Relaxed structures: Nb2Mn3Ge

The amount of Bi in Nb2Mn3Ge was varied, by putting it in place of one Ge atom in cells of 36 and 24 atoms. In each cell the atoms and the lattice relaxed.

Nb2Mn3Ge (P63/mmc), spin-polarized, relaxed in PBEsol:
{"group": "P6_3/mmc", "cell": {"a": 4.833, "c": 7.898}, "sites": [["Ge", "2a", 0, 0, 0], ["Mn", "6h", 0.1743, 0.3485, 0.75], ["Nb", "4f", "1/3", "2/3", 0.0651]]}

Bi substituting for Ge in Nb2Mn3Ge (P63/mmc), 16.7% Bi, spin-polarized, relaxed in PBEsol:
{"group": "P-31m", "cell": {"a": 8.425, "c": 7.97}, "sites": [["Bi", "1a", 0, 0, 0], ["Ge", "1b", 0, 0, 0.5], ["Ge", "2c", "1/3", "2/3", 0], ["Ge", "2d", "1/3", "2/3", 0.5], ["Mn", "6k", 0, 0.1819, 0.2624], ["Mn", "12l", 0.1602, 0.494, 0.2497], ["Nb", "6k", 0, 0.3344, 0.5646], ["Nb", "6k", 0, 0.3413, 0.9327]]}

Bi substituting for Ge in Nb2Mn3Ge (P63/mmc), 16.7% Bi, spin-polarized, relaxed in r2SCAN (doubtful):
{"group": "P-31m", "cell": {"a": 8.592, "c": 8.111}, "sites": [["Bi", "1a", 0, 0, 0], ["Ge", "1b", 0, 0, 0.5], ["Ge", "2c", "1/3", "2/3", 0], ["Ge", "2d", "1/3", "2/3", 0.5], ["Mn", "6k", 0, 0.1769, 0.2628], ["Mn", "12l", 0.1629, 0.4975, 0.2504], ["Nb", "6k", 0, 0.3363, 0.5624], ["Nb", "6k", 0, 0.3426, 0.9347]]}

Bi substituting for Ge in Nb2Mn3Ge (P63/mmc), 25% Bi, spin-polarized, relaxed in PBEsol:
{"group": "P-3m1", "cell": {"a": 4.876, "c": 16.026}, "sites": [["Bi", "1a", 0, 0, 0], ["Ge", "1b", 0, 0, 0.5], ["Ge", "2c", 0, 0, 0.2548], ["Mn", "6i", 0.175, 0.35, 0.3775], ["Mn", "6i", 0.1772, 0.3543, 0.8663], ["Nb", "2d", "1/3", "2/3", 0.0387], ["Nb", "2d", "1/3", "2/3", 0.223], ["Nb", "2d", "1/3", "2/3", 0.5317], ["Nb", "2d", "1/3", "2/3", 0.7134]]}

Bi substituting for Ge in Nb2Mn3Ge (P63/mmc), 25% Bi, spin-polarized, relaxed in r2SCAN (doubtful):
{"group": "P-3m1", "cell": {"a": 4.979, "c": 16.314}, "sites": [["Bi", "1a", 0, 0, 0], ["Ge", "1b", 0, 0, 0.5], ["Ge", "2c", 0, 0, 0.2551], ["Mn", "6i", 0.1712, 0.3423, 0.3774], ["Mn", "6i", 0.1736, 0.3471, 0.8658], ["Nb", "2d", "1/3", "2/3", 0.0373], ["Nb", "2d", "1/3", "2/3", 0.224], ["Nb", "2d", "1/3", "2/3", 0.5303], ["Nb", "2d", "1/3", "2/3", 0.7145]]}

Bi substituting for Ge in Nb2Mn3Ge (P63/mmc), 25% Bi, spin-polarized, relaxed in HSE06 (doubtful):
{"group": "P-3m1", "cell": {"a": 5.257, "c": 16.739}, "sites": [["Bi", "1a", 0, 0, 0], ["Ge", "1b", 0, 0, 0.5], ["Ge", "2c", 0, 0, 0.2559], ["Mn", "6i", 0.1714, 0.3428, 0.3782], ["Mn", "6i", 0.1729, 0.3459, 0.866], ["Nb", "2d", "1/3", "2/3", 0.0267], ["Nb", "2d", "1/3", "2/3", 0.2288], ["Nb", "2d", "1/3", "2/3", 0.5268], ["Nb", "2d", "1/3", "2/3", 0.72]]}
